Relaxed structures: Y2InGaAl3N7

In Y2InGaAl3N7, every N atom was replaced by P, As or Sb. Each began in the structure of Y2InGaAl3N7, and the atoms and the lattice relaxed within its symmetry.

Y2InGaAl3N7 (Cm), relaxed in r2SCAN (VASP):
{"group": "Cm", "cell": {"a": 14.576, "b": 3.334, "c": 8.109, "beta": 110.62}, "sites": [["Al", "2a", 0.0849, 0.5, 0.708], ["Al", "2a", 0.2124, 0.5, 0.1328], ["Al", "2a", 0.2753, 0, 0.8681], ["Ga", "2a", 0.1411, 0, 0.421], ["In", "2a", 0.4256, 0, 0.2922], ["N", "2a", 0.0076, 0, 0.2615], ["N", "2a", 0.0922, 0.5, 0.9441], ["N", "2a", 0.1487, 0, 0.6733], ["N", "2a", 0.1999, 0.5, 0.3592], ["N", "2a", 0.274, 0, 0.1064], ["N", "2a", 0.3376, 0.5, 0.8444], ["N", "2a", 0.4478, 0, 0.5741], ["Y", "2a", 0.0045, 0, 0.9886], ["Y", "2a", 0.3485, 0.5, 0.5763]]}

Y2InGaAl3P7 (Cm), relaxed in PBEsol (VASP):
{"group": "Cm", "cell": {"a": 18.081, "b": 4.009, "c": 9.784, "beta": 111.63}, "sites": [["Al", "2a", 0.0833, 0.5, 0.7053], ["Al", "2a", 0.214, 0.5, 0.1412], ["Al", "2a", 0.2769, 0, 0.8648], ["Ga", "2a", 0.1397, 0, 0.4223], ["In", "2a", 0.4277, 0, 0.2929], ["P", "2a", 0.0051, 0, 0.2606], ["P", "2a", 0.0892, 0.5, 0.9487], ["P", "2a", 0.1474, 0, 0.6708], ["P", "2a", 0.1981, 0.5, 0.3706], ["P", "2a", 0.2811, 0, 0.114], ["P", "2a", 0.3422, 0.5, 0.8388], ["P", "2a", 0.4446, 0, 0.5662], ["Y", "2a", 0.0016, 0, 0.9844], ["Y", "2a", 0.3491, 0.5, 0.5696]]}

Y2InGaAl3As7 (Cm), relaxed in PBEsol (VASP):
{"group": "Cm", "cell": {"a": 18.83, "b": 4.152, "c": 10.05, "beta": 111.5}, "sites": [["Al", "2a", 0.0837, 0.5, 0.7089], ["Al", "2a", 0.2148, 0.5, 0.1434], ["Al", "2a", 0.277, 0, 0.863], ["As", "2a", 0.0041, 0, 0.2553], ["As", "2a", 0.0889, 0.5, 0.9543], ["As", "2a", 0.1467, 0, 0.672], ["As", "2a", 0.1993, 0.5, 0.375], ["As", "2a", 0.282, 0, 0.1152], ["As", "2a", 0.3417, 0.5, 0.8343], ["As", "2a", 0.4455, 0, 0.571], ["Ga", "2a", 0.1384, 0, 0.4206], ["In", "2a", 0.4284, 0, 0.2943], ["Y", "2a", 0.35, 0.5, 0.5661], ["Y", "2a", 0.4994, 0.5, 0.9767]]}

Y2InGaAl3Sb7 (Cm), relaxed in PBEsol (VASP):
{"group": "Cm", "cell": {"a": 20.608, "b": 4.462, "c": 9.506, "beta": 110.89}, "sites": [["Al", "2a", 0.0885, 0.5, 0.7627], ["Al", "2a", 0.2201, 0.5, 0.1652], ["Al", "2a", 0.2818, 0, 0.8564], ["Ga", "2a", 0.1225, 0, 0.4067], ["In", "2a", 0.4446, 0, 0.3038], ["Sb", "2a", 0.0858, 0.5, 0.0404], ["Sb", "2a", 0.1423, 0, 0.6998], ["Sb", "2a", 0.1984, 0.5, 0.4322], ["Sb", "2a", 0.2933, 0, 0.1537], ["Sb", "2a", 0.3392, 0.5, 0.7972], ["Sb", "2a", 0.448, 0, 0.6098], ["Sb", "2a", 0.4948, 0.5, 0.1957], ["Y", "2a", 0.3471, 0.5, 0.4631], ["Y", "2a", 0.4938, 0.5, 0.8632]]}
